Relaxed structures: Lu4Se3S

In Lu4Se3S, every Lu atom was replaced by Sc, Zr or La. Each began in the structure of Lu4Se3S, and the atoms and the lattice relaxed within its symmetry.

La4Se3S (Pm-3m), held on the lattice of Lu4Se3S, relaxed in PBE:
{"group": "Pm-3m", "cell": {"a": 5.578}, "sites": [["La", "1b", 0.5, 0.5, 0.5], ["La", "3d", 0, 0, 0.5], ["S", "1a", 0, 0, 0], ["Se", "3c", 0, 0.5, 0.5]]}
